Relaxed structures: Ag2O

In Ag2O, every Ag atom was replaced by Na or In. Each began in the structure of Ag2O, and the atoms and the lattice relaxed within its symmetry.

Na2O (Pn-3m), unstable to distortion according to a learned potential, relaxed in PBE (Quantum ESPRESSO):
{"group": "Pn-3m", "origin": 2, "cell": {"a": 5.079}, "sites": [["Na", "4c", 0, 0, 0.5], ["O", "2a", 0.25, 0.25, 0.25]]}
